Relaxed structures: Ba3Ge4

Hydrostatic pressure was applied to Ba3Ge4. The atoms and the lattice relaxed at each pressure.

Ba3Ge4 (Immm), relaxed in PBEsol (GPAW):
{"group": "Immm", "cell": {"a": 4.262, "b": 4.989, "c": 19.508}, "sites": [["Ba", "2a", 0, 0, 0], ["Ba", "4j", 0, 0.5, 0.317], ["Ge", "4i", 0, 0, 0.4345], ["Ge", "4j", 0, 0.5, 0.1383]]}

Ba3Ge4 (Immm), at 1.5 GPa, relaxed in r2SCAN (VASP):
{"group": "Immm", "cell": {"a": 4.237, "b": 5.016, "c": 19.413}, "sites": [["Ba", "2a", 0, 0, 0], ["Ba", "4j", 0, 0.5, 0.3169], ["Ge", "4i", 0, 0, 0.4341], ["Ge", "4j", 0, 0.5, 0.1384]]}

Ba3Ge4 (Immm), at 1.5 GPa, relaxed in PBEsol (GPAW):
{"group": "Immm", "cell": {"a": 4.207, "b": 4.927, "c": 19.305}, "sites": [["Ba", "2a", 0, 0, 0], ["Ba", "4j", 0, 0.5, 0.3157], ["Ge", "4i", 0, 0, 0.4345], ["Ge", "4j", 0, 0.5, 0.1387]]}

Ba3Ge4 (Immm), at 3 GPa, relaxed in r2SCAN (VASP):
{"group": "Immm", "cell": {"a": 4.191, "b": 4.962, "c": 19.225}, "sites": [["Ba", "2a", 0, 0, 0], ["Ba", "4j", 0, 0.5, 0.3158], ["Ge", "4i", 0, 0, 0.4342], ["Ge", "4j", 0, 0.5, 0.1386]]}

Ba3Ge4 (Immm), at 3 GPa, relaxed in PBEsol (GPAW):
{"group": "Immm", "cell": {"a": 4.162, "b": 4.868, "c": 19.146}, "sites": [["Ba", "2a", 0, 0, 0], ["Ba", "4j", 0, 0.5, 0.3146], ["Ge", "4i", 0, 0, 0.4346], ["Ge", "4j", 0, 0.5, 0.1389]]}

Ba3Ge4 (Immm), at 4.5 GPa, relaxed in r2SCAN (VASP):
{"group": "Immm", "cell": {"a": 4.149, "b": 4.913, "c": 19.07}, "sites": [["Ba", "2a", 0, 0, 0], ["Ba", "4j", 0, 0.5, 0.3149], ["Ge", "4i", 0, 0, 0.4342], ["Ge", "4j", 0, 0.5, 0.1387]]}

Ba3Ge4 (Immm), at 4.5 GPa, relaxed in PBEsol (GPAW):
{"group": "Immm", "cell": {"a": 4.123, "b": 4.812, "c": 19.016}, "sites": [["Ba", "2a", 0, 0, 0], ["Ba", "4j", 0, 0.5, 0.3136], ["Ge", "4i", 0, 0, 0.4347], ["Ge", "4j", 0, 0.5, 0.1389]]}

Ba3Ge4 (Immm), at 6 GPa, relaxed in r2SCAN (VASP):
{"group": "Immm", "cell": {"a": 4.111, "b": 4.866, "c": 18.943}, "sites": [["Ba", "2a", 0, 0, 0], ["Ba", "4j", 0, 0.5, 0.314], ["Ge", "4i", 0, 0, 0.4343], ["Ge", "4j", 0, 0.5, 0.1387]]}

Ba3Ge4 (Immm), at 6 GPa, relaxed in PBEsol (GPAW):
{"group": "Immm", "cell": {"a": 4.088, "b": 4.758, "c": 18.907}, "sites": [["Ba", "2a", 0, 0, 0], ["Ba", "4j", 0, 0.5, 0.3126], ["Ge", "4i", 0, 0, 0.4348], ["Ge", "4j", 0, 0.5, 0.1389]]}
